Relaxed structures: AuCuSnBi

Biaxial strain was applied to AuCuSnBi in the (11-20) plane. Positive strain is tensile. The atoms and the rest of the lattice relaxed, so that the only stress is the imposed one.

AuCuSnBi (P3m1), -2% biaxial strain in the (11-20) plane, relaxed in PBE:
{"group": "Cm", "cell": {"a": 7.545, "b": 4.562, "c": 5.265, "beta": 90.0}, "sites": [["Au", "2a", 0.4999, 0.5, 0.0084], ["Bi", "2a", 0.1609, 0.5, 0.7268], ["Cu", "2a", 0.0005, 0, 0.4996], ["Sn", "2a", 0.3387, 0, 0.2652]]}

AuCuSnBi (P3m1), -1% biaxial strain in the (11-20) plane, relaxed in PBE:
{"group": "Cm", "cell": {"a": 7.622, "b": 4.501, "c": 5.319, "beta": 90.0}, "sites": [["Au", "2a", 0.5, 0.5, 0.0088], ["Bi", "2a", 0.1639, 0.5, 0.7266], ["Cu", "2a", 0.0002, 0, 0.4989], ["Sn", "2a", 0.3359, 0, 0.2657]]}

AuCuSnBi (P3m1), +1% biaxial strain in the (11-20) plane, relaxed in PBE:
{"group": "Cm", "cell": {"a": 7.776, "b": 4.392, "c": 5.427, "beta": 90.0}, "sites": [["Au", "2a", 0.5, 0.5, 0.9901], ["Bi", "2a", 0.3305, 0, 0.2738], ["Cu", "2a", 0.0001, 0, 0.5025], ["Sn", "2a", 0.1694, 0.5, 0.7336]]}

AuCuSnBi (P3m1), +2% biaxial strain in the (11-20) plane, relaxed in PBE:
{"group": "Cm", "cell": {"a": 7.853, "b": 4.334, "c": 5.48, "beta": 90.0}, "sites": [["Au", "2a", 0.4999, 0.5, 0.9894], ["Bi", "2a", 0.3275, 0, 0.2745], ["Cu", "2a", 0.0002, 0, 0.5032], ["Sn", "2a", 0.1725, 0.5, 0.7329]]}

AuCuSnBi (P3m1), +2% biaxial strain in the (11-20) plane, other dimensions held, relaxed in PBE:
{"group": "Cm", "cell": {"a": 7.853, "b": 4.445, "c": 5.48, "beta": 90.0}, "sites": [["Au", "2a", 0.4999, 0.5, 0.9898], ["Bi", "2a", 0.3309, 0, 0.2736], ["Cu", "2a", 0.0001, 0, 0.5024], ["Sn", "2a", 0.1691, 0.5, 0.7342]]}
